Relaxed structures: Cs2YAgCl6

In Cs2YAgCl6, one Ag atom in 4 was replaced by Cu or Zn. All runs used one cell of 40 atoms, in which the atoms and the lattice relaxed.

Cu substituting for Ag in Cs2YAgCl6 (Fm-3m), 1 in 4, relaxed in PBEsol (Quantum ESPRESSO):
40
Lattice="0.0233 -10.563 -0.0186 -0.0215 0.0186 10.5718 -10.5594 0.0233 0.0215" pbc="T T T"
Cl -7.929 -5.351 0.031
Cu -0.714 -9.823 0.732
Cs -7.871 -7.943 2.598
Cl -0.024 -5.398 2.576
Cs -2.607 -2.663 2.598
Cs -7.899 -2.631 2.575
Cl -10.438 -0.056 2.626
Cl -5.214 0.001 2.592
Cl -5.247 -5.245 2.684
Cs -2.766 -7.781 2.751
Cl -2.57 -10.448 5.131
Cl -10.437 -7.944 5.2
Cl -7.887 -5.141 5.246
Cl -0.101 -2.61 5.199
Ag -5.258 -10.54 5.266
Cl -5.371 -7.854 5.26
Cl -2.681 -5.357 5.324
Ag -10.556 -5.258 5.287
Y -5.295 -5.238 5.301
Cl -5.154 -2.647 5.287
Cl -7.95 -0.085 5.254
Y -10.559 0.021 5.307
Cl -0.029 -0.01 7.833
Cl -5.174 -10.534 7.937
Cs -7.906 -7.963 7.913
Cs -2.598 -7.945 7.883
Cl -5.319 -5.275 7.894
Cs -2.58 -2.646 7.921
Cl -10.521 -5.307 7.962
Cs -7.974 -2.574 7.979
Cl -10.487 -7.919 10.468
Cl -2.598 -5.347 10.523
Cl -2.625 -0.085 10.51
Cl -7.852 0.035 10.541
Cl -5.165 -7.946 10.565
Ag -5.283 -5.259 10.568
Y -10.559 -5.239 10.572
Cl -10.547 -2.691 10.584
Cl -5.24 -2.589 10.553
Y -5.305 0.02 10.564

Zn substituting for Ag in Cs2YAgCl6 (Fm-3m), 1 in 4, relaxed in PBEsol (Quantum ESPRESSO):
{"group": "Pm-3m", "cell": {"a": 10.573}, "sites": [["Ag", "3c", 0, 0.5, 0.5], ["Cl", "6e", 0, 0, 0.2532], ["Cl", "6f", 0.2536, 0.5, 0.5], ["Cl", "12h", 0, 0.2465, 0.5], ["Cs", "8g", 0.2503, 0.2503, 0.2503], ["Y", "1b", 0.5, 0.5, 0.5], ["Y", "3d", 0, 0, 0.5], ["Zn", "1a", 0, 0, 0]]}
